Relaxed structures: TiHfCN

The amount of Cl in TiHfCN was varied, by putting it in place of one C atom (site 3 of 4) in cells of 32 and 16 atoms. In each cell the atoms and the lattice relaxed.

TiHfCN (Pm), relaxed in r2SCAN (VASP):
{"group": "Pm", "cell": {"a": 6.31, "b": 4.419, "c": 7.042, "beta": 116.32}, "sites": [["C", "1a", 0.1255, 0, 0.7549], ["C", "1a", 0.6291, 0, 0.7537], ["C", "1b", 0.7549, 0.5, 0.5007], ["C", "1b", 0.9934, 0.5, 0.9974], ["Hf", "1a", 0.2492, 0, 0.505], ["Hf", "1a", 0.5027, 0, 0.9974], ["Hf", "1a", 0.7551, 0, 0.5048], ["Hf", "1b", 0.3706, 0.5, 0.2475], ["N", "1a", 0.3709, 0, 0.2482], ["N", "1a", 0.8778, 0, 0.2472], ["N", "1b", 0.2439, 0.5, 0.4951], ["N", "1b", 0.505, 0.5, 0.0033], ["Ti", "1a", 0.9932, 0, 0.9922], ["Ti", "1b", 0.1165, 0.5, 0.7504], ["Ti", "1b", 0.6369, 0.5, 0.7561], ["Ti", "1b", 0.8751, 0.5, 0.2462]]}

TiHfCN (Pm), relaxed in PBEsol (VASP):
{"group": "Pm", "cell": {"a": 6.267, "b": 4.393, "c": 6.993, "beta": 116.35}, "sites": [["C", "1a", 0.1248, 0, 0.7556], ["C", "1a", 0.6305, 0, 0.7541], ["C", "1b", 0.756, 0.5, 0.5015], ["C", "1b", 0.9923, 0.5, 0.9963], ["Hf", "1a", 0.2492, 0, 0.5045], ["Hf", "1a", 0.503, 0, 0.9982], ["Hf", "1a", 0.7545, 0, 0.5035], ["Hf", "1b", 0.3706, 0.5, 0.2475], ["N", "1a", 0.3697, 0, 0.2475], ["N", "1a", 0.8783, 0, 0.2466], ["N", "1b", 0.2441, 0.5, 0.497], ["N", "1b", 0.5049, 0.5, 0.0019], ["Ti", "1a", 0.9939, 0, 0.9935], ["Ti", "1b", 0.1184, 0.5, 0.7506], ["Ti", "1b", 0.6348, 0.5, 0.7554], ["Ti", "1b", 0.875, 0.5, 0.2463]]}

Cl substituting for C (site 3 of 4) in TiHfCN (Pm), 12.5% Cl, relaxed in r2SCAN (VASP):
32
Lattice="-3.1975 0 6.3767 6.3575 4.4767 -0.0188 -6.3575 4.4767 0.0188" pbc="T T T"
Cl -0.066 2.238 0.019
Hf -3.15 4.458 0.028
Hf 3.207 4.496 0.01
C -0.027 6.715 0.007
Ti -0.02 4.712 0.066
Ti -0.02 8.718 0.066
C 1.576 4.46 1.549
C -4.782 4.494 1.568
C -1.582 4.47 1.57
C 4.775 4.484 1.551
Ti -1.539 6.715 1.569
Ti 1.552 6.715 1.596
Ti -1.752 2.238 1.763
Ti 1.719 2.238 1.786
Hf -6.349 4.481 3.142
Hf 0.008 4.472 3.123
N -3.23 2.238 3.241
C 0.064 2.238 3.153
Hf -3.206 4.46 3.193
Hf 3.152 4.494 3.174
N -3.192 6.715 3.223
C -0.03 6.715 3.155
Ti -4.92 2.238 4.539
Hf -1.438 2.238 4.671
N -4.751 4.447 4.813
N -7.977 4.495 4.819
N -1.619 4.458 4.8
N 1.607 4.507 4.795
Ti -4.778 6.715 4.797
Hf -1.638 6.715 4.788
N -0.014 2.238 6.345
N -6.347 2.238 6.352

Cl substituting for C (site 3 of 4) in TiHfCN (Pm), 12.5% Cl, relaxed in PBEsol (VASP):
32
Lattice="-3.1708 0 6.3255 6.3108 4.4491 -0.0155 -6.3108 4.4491 0.0155" pbc="T T T"
Cl -0.077 2.225 0.037
Hf -3.127 4.431 0.018
Hf 3.184 4.467 0.003
C -0.03 6.674 0.015
Ti -0.016 4.675 0.055
Ti -0.016 8.673 0.055
C 1.557 4.432 1.532
C -4.753 4.466 1.548
C 4.75 4.457 1.538
C -1.561 4.441 1.553
Ti -1.54 6.674 1.558
Ti 1.548 6.674 1.581
Ti -1.747 2.225 1.747
Ti 1.717 2.225 1.754
C 0.065 2.225 3.122
Hf 0.01 4.444 3.108
Hf -6.301 4.454 3.124
C -0.022 6.674 3.121
N -3.214 2.225 3.206
Hf -3.18 4.439 3.168
Hf 3.131 4.459 3.153
N -3.168 6.674 3.187
Ti -4.872 2.225 4.509
Hf -1.441 2.225 4.645
Hf -1.619 6.674 4.748
N -4.708 4.419 4.777
N -1.61 4.431 4.768
N -7.921 4.467 4.783
N 1.602 4.479 4.761
Ti -4.738 6.674 4.763
N -6.289 2.225 6.312
N -6.315 6.674 6.321

Cl substituting for C (site 3 of 4) in TiHfCN (Pm), 25% Cl, relaxed in r2SCAN (VASP):
16
Lattice="0 -4.503 0 -6.4111 0 0.009 -3.1965 0 -6.4425" pbc="T T T"
Hf -6.356 0 -6.427
Ti -3.169 0 -6.227
C -7.987 0 -4.845
C -4.802 0 -4.839
Ti -7.934 -2.251 -4.659
Ti -4.907 -2.251 -4.658
C -3.206 -2.251 -3.316
Hf -3.186 0 -3.263
Hf -6.431 0 -3.217
N -6.414 -2.251 -3.14
Ti -1.743 -2.251 -1.865
Hf -4.651 -2.251 -1.731
N -4.798 0 -1.581
N -1.59 0 -1.608
N -3.181 -2.251 -0.058
Cl -0.094 -2.251 -0.044

Cl substituting for C (site 3 of 4) in TiHfCN (Pm), 25% Cl, relaxed in PBEsol (VASP):
16
Lattice="0 -4.4796 0 -6.3587 0 0.0021 -3.1772 0 -6.3827" pbc="T T T"
Hf -6.303 0 -6.377
Ti -3.124 0 -6.208
C -7.93 0 -4.811
C -4.753 0 -4.804
Ti -7.852 -2.24 -4.646
Ti -4.907 -2.24 -4.615
C -3.181 -2.24 -3.291
Hf -6.383 0 -3.185
Hf -3.168 0 -3.234
N -6.378 -2.24 -3.119
Ti -1.716 -2.24 -1.846
Hf -4.633 -2.24 -1.696
N -4.768 0 -1.564
N -1.572 0 -1.593
N -3.141 -2.24 -0.044
Cl -0.12 -2.24 -0.013
